Crystal record: Au2PdPbO4 (I-4m2)

Au2PdPbO4 was modelled from Ag2PdSnO4 (I-4m2; itself made from LiNiO2 by substitution) by replacing Sn by Pb, then replacing Ag by Au.

We optimised the atoms and lattice with plane-wave PBEsol in VASP, keeping the symmetry. For comparison we relaxed it with the machine-learned potential SevenNet-0.

Computing times, on virtual CPUs of a shared server
Method | k-points | One run
PBEsol (VASP) | 11×11×11 | 2.6 min on 8 CPUs
LAK (VASP) | 11×11×11 | 13 min on 6 CPUs
SevenNet-0 | n/a | under 1 s on 1 CPU
One run is the wall time to compute the 8-atom cell from scratch, at fixed geometry with those k-points, plus any analysis of its bands, orbitals and charges, which differs between methods.

A machine-learned potential finds that this structure, once disturbed, distorts and gains at least 230 meV per atom. The density of states is a broadened average over interpolated bands, and can be 20% or more from the value at the Fermi level itself.

The crystal is tetragonal (I-4m2). Its primitive cell in fractional coordinates:
a, b, c = 6.425, 6.425, 6.425 Å; α, β, γ = 139.49°, 139.49°, 58.63°
O 0.7595 0.7595 0
O 0.2405 0.2405 0
O 0.5742 0.0742 0.5
O 0.9258 0.4258 0.5
Pd 0.75 0.25 0.5
Au 0.25 0.75 0.5
Au 0.5 0.5 0
Pb 0 0 0

Method | Formation energy (eV/atom) | Volume per atom (Å³) | Density of states at E_F (states/eV per atom) | Highest phonon at Γ (cm⁻¹)
PBEsol | −0.182 | 13.86 | 0.36 | n/a
SevenNet-0 | −0.161 | 14.70 | n/a | 449

It has no band gap in PBEsol, and the states at the Fermi level are mainly O p and Pd d.

At 0 K, local-orbital PBE in the program SIESTA finds no imaginary vibration at the zone centre, though SevenNet-0 finds it unstable, with imaginary vibration at the zone centre (down to 220i cm⁻¹).